Tetragonal Pb2HgSTe2 from first principles

Pb2HgSTe2 was derived from Pb2CdSTe2 (I4/mmm; itself made from PbTe by substitution) by replacing Cd by Hg.

How was it computed?
VASP relaxed the cell in r2SCAN, with PBE PAW potentials (S, Te, Hg, Pb_d), a 450 eV cutoff, Gaussian smearing of 0.1 eV. That geometry also served for the hybrid HSE06 (VASP). A copy was also relaxed with PBEsol (VASP) and the machine-learned potential SevenNet-0.

Computing times, on virtual CPUs of a shared AMD EPYC server
Method | k-points | One run
r2SCAN (VASP) | 9×9×9 | not given
r2SCAN (GPAW) | 9×9×9 | 20 min on 8 CPUs
PBEsol (VASP) | 9×9×9 | not given
revTPSS (VASP) | 9×9×9 | not given
TASK (VASP) | 9×9×9 | not given
HSE06 (VASP) | 5×5×5 | not given
SevenNet-0 | n/a | under 1 s on 1 CPU
One run is the wall time to compute the 6-atom cell from scratch, at fixed geometry with those k-points, plus any analysis of its bands, orbitals and charges, which differs between methods.

A machine-learned potential finds that this structure, once disturbed, distorts and gains at least 34 meV per atom. Spin-orbit coupling is left out of the properties listed below, though the crystal holds Hg, Pb and Te. The formation energy's elemental references include the S8 molecule. The density of states is a broadened average over interpolated bands, and can be 20% or more from the value at the Fermi level itself.

Where are the atoms?
The crystal is tetragonal (I4/mmm). Its primitive cell in extended XYZ format, in Å:
6
Lattice="0 -4.6589 0 -4.6589 0 0 2.3295 -2.3295 -8.945" pbc="T T T"
S 0 0 0
Hg -2.329 -2.329 0
Te -2.329 -2.329 -2.741
Te 0 -4.659 -6.204
Pb 0 -4.659 -2.628
Pb -2.329 -2.329 -6.317

What is known of its stability?
At 0 K, SevenNet-0 finds it unstable, with imaginary vibration at the zone centre (down to 74i cm⁻¹).

What does the calculation predict?
Property | Method and value
Band gap (eV) | r2SCAN gives 0.02, HSE06 gives 0.31, PBEsol gives 0.00
Formation energy (eV/atom) | r2SCAN gives −0.347, PBEsol gives −0.229, SevenNet-0 gives −0.286
Volume per atom (Å³) | r2SCAN gives 32.36, PBEsol gives 30.27, SevenNet-0 gives 32.77
Bulk modulus (GPa) | SevenNet-0 gives 20
Density of states at E_F (states/eV per atom) | PBEsol gives 0.12